Relaxed structures: Li2InAlSe4

In Li2InAlSe4, a fraction x of the Se atoms was replaced by S. Every composition used one cell of 8 atoms with 4 of these sites, and the atoms and the lattice relaxed.

Li2InAlSe4 (I-42m), relaxed in r2SCAN+D3(BJ)-ATM:
{"group": "I-42m", "cell": {"a": 5.666, "c": 11.978}, "sites": [["Al", "2b", 0, 0, 0.5], ["In", "2a", 0, 0, 0], ["Li", "4d", 0, 0.5, 0.25], ["Se", "8i", 0.2338, 0.2338, 0.6244]]}

Li2InAlSe4 (I-42m), relaxed in r2SCAN50:
{"group": "I-42m", "cell": {"a": 5.635, "c": 12.012}, "sites": [["Al", "2b", 0, 0, 0.5], ["In", "2a", 0, 0, 0], ["Li", "4d", 0, 0.5, 0.25], ["Se", "8i", 0.2349, 0.2349, 0.6224]]}

Li2InAlSe3S (Cm), relaxed in PBEsol:
{"group": "Cm", "cell": {"a": 7.855, "b": 7.956, "c": 7.096, "beta": 123.3}, "sites": [["Al", "2a", 0.4983, 0, 0.0082], ["In", "2a", 0.0039, 0, 0.0026], ["Li", "4b", 0.498, 0.2363, 0.4914], ["S", "2a", 0.3848, 0, 0.241], ["Se", "2a", 0.3634, 0.5, 0.2603], ["Se", "4b", 0.3767, 0.2331, 0.7525]]}

Li2InAlSe3S (Cm), relaxed in r2SCAN:
{"group": "Cm", "cell": {"a": 7.903, "b": 7.997, "c": 7.134, "beta": 123.34}, "sites": [["Al", "2a", 0.498, 0, 0.008], ["In", "2a", 0.0044, 0, 0.0027], ["Li", "4b", 0.498, 0.2372, 0.4919], ["S", "2a", 0.3846, 0, 0.239], ["Se", "2a", 0.3613, 0.5, 0.2566], ["Se", "4b", 0.3778, 0.2329, 0.755]]}

Li2InAlSe3S (Cm), relaxed in r2SCAN+D3(BJ)-ATM:
{"group": "Cm", "cell": {"a": 7.871, "b": 7.964, "c": 7.084, "beta": 123.45}, "sites": [["Al", "2a", 0.0019, 0.5, 0.992], ["In", "2a", 0.4957, 0.5, 0.9973], ["Li", "4b", 0.002, 0.2629, 0.5082], ["S", "2a", 0.1146, 0.5, 0.7593], ["Se", "2a", 0.1377, 0, 0.7413], ["Se", "4b", 0.1231, 0.2671, 0.2468]]}

Li2InAlSe2S2 (C2), relaxed in HSE06:
{"group": "C2", "cell": {"a": 12.971, "b": 5.556, "c": 5.54, "beta": 114.81}, "sites": [["Al", "2b", 0, 0.4881, 0.5], ["In", "2a", 0, 0.0067, 0], ["Li", "4c", 0.2498, 0.5041, 0.2758], ["S", "4c", 0.1183, 0.2657, 0.3836], ["Se", "4c", 0.1271, 0.7327, 0.8591]]}

Li2InAlSe2S2 (C2), relaxed in PBEsol:
{"group": "C2", "cell": {"a": 12.9, "b": 5.529, "c": 5.511, "beta": 114.81}, "sites": [["Al", "2b", 0, 0.4885, 0.5], ["In", "2a", 0, 0.0055, 0], ["Li", "4c", 0.2498, 0.5047, 0.2773], ["S", "4c", 0.1195, 0.2656, 0.3843], ["Se", "4c", 0.129, 0.7327, 0.8606]]}

Li2InAlSe2S2 (C2), relaxed in r2SCAN:
{"group": "C2", "cell": {"a": 12.965, "b": 5.561, "c": 5.542, "beta": 114.84}, "sites": [["Al", "2b", 0, 0.4882, 0.5], ["In", "2a", 0, 0.0064, 0], ["Li", "4c", 0.2498, 0.5042, 0.2755], ["S", "4c", 0.1185, 0.2661, 0.3842], ["Se", "4c", 0.1273, 0.7324, 0.859]]}

Li2InAlSe2S2 (C2), relaxed in r2SCAN+D3(BJ)-ATM:
{"group": "C2", "cell": {"a": 12.869, "b": 5.54, "c": 5.519, "beta": 114.93}, "sites": [["Al", "2b", 0, 0.4884, 0.5], ["In", "2a", 0, 0.0061, 0], ["Li", "4c", 0.2498, 0.5043, 0.2758], ["S", "4c", 0.1194, 0.2661, 0.385], ["Se", "4c", 0.1283, 0.7324, 0.8599]]}

Li2InAlSe2S2 (C2), relaxed in r2SCAN50:
{"group": "C2", "cell": {"a": 12.882, "b": 5.512, "c": 5.493, "beta": 114.77}, "sites": [["Al", "2b", 0, 0.4883, 0.5], ["In", "2a", 0, 0.0068, 0], ["Li", "4c", 0.2498, 0.5039, 0.2749], ["S", "4c", 0.1178, 0.2651, 0.3825], ["Se", "4c", 0.1263, 0.7335, 0.859]]}

Li2InAlSeS3 (Cm), relaxed in PBEsol:
{"group": "Cm", "cell": {"a": 7.761, "b": 7.664, "c": 6.944, "beta": 123.6}, "sites": [["Al", "2a", 0.4901, 0, 0.9917], ["In", "2a", 0.0018, 0, 0.9978], ["Li", "4b", 0.0063, 0.2635, 0.508], ["S", "2a", 0.3846, 0, 0.2367], ["S", "4b", 0.3761, 0.2339, 0.7512], ["Se", "2a", 0.3588, 0.5, 0.2556]]}

Li2InAlSeS3 (Cm), relaxed in r2SCAN:
{"group": "Cm", "cell": {"a": 7.803, "b": 7.712, "c": 6.976, "beta": 123.65}, "sites": [["Al", "2a", 0.0098, 0.5, 0.0081], ["In", "2a", 0.4979, 0.5, 0.0024], ["Li", "4b", 0.4941, 0.2374, 0.4924], ["S", "2a", 0.1158, 0.5, 0.765], ["S", "4b", 0.1228, 0.2668, 0.2462], ["Se", "2a", 0.1426, 0, 0.7474]]}

Li2InAlSeS3 (Cm), relaxed in r2SCAN+D3(BJ)-ATM:
{"group": "Cm", "cell": {"a": 7.773, "b": 7.682, "c": 6.928, "beta": 123.77}, "sites": [["Al", "2a", 0.0098, 0.5, 0.0081], ["In", "2a", 0.4981, 0.5, 0.0024], ["Li", "4b", 0.4941, 0.2372, 0.4924], ["S", "2a", 0.1149, 0.5, 0.7633], ["S", "4b", 0.1237, 0.2667, 0.248], ["Se", "2a", 0.1417, 0, 0.7454]]}

Li2InAlS4 (I-42m), relaxed in PBEsol:
{"group": "I-42m", "cell": {"a": 5.386, "c": 11.431}, "sites": [["Al", "2b", 0, 0, 0.5], ["In", "2a", 0, 0, 0], ["Li", "4d", 0, 0.5, 0.25], ["S", "8i", 0.2329, 0.2329, 0.6232]]}

Li2InAlS4 (I-42m), relaxed in r2SCAN:
{"group": "I-42m", "cell": {"a": 5.418, "c": 11.466}, "sites": [["Al", "2b", 0, 0, 0.5], ["In", "2a", 0, 0, 0], ["Li", "4d", 0, 0.5, 0.25], ["S", "8i", 0.2324, 0.2324, 0.6221]]}

Li2InAlS4 (I-42m), relaxed in r2SCAN+D3(BJ)-ATM:
{"group": "I-42m", "cell": {"a": 5.398, "c": 11.373}, "sites": [["Al", "2b", 0, 0, 0.5], ["In", "2a", 0, 0, 0], ["Li", "4d", 0, 0.5, 0.25], ["S", "8i", 0.2324, 0.2324, 0.623]]}

Li2InAlS4 (I-42m), relaxed in r2SCAN50:
{"group": "I-42m", "cell": {"a": 5.374, "c": 11.395}, "sites": [["Al", "2b", 0, 0, 0.5], ["In", "2a", 0, 0, 0], ["Li", "4d", 0, 0.5, 0.25], ["S", "8i", 0.2334, 0.2334, 0.6213]]}
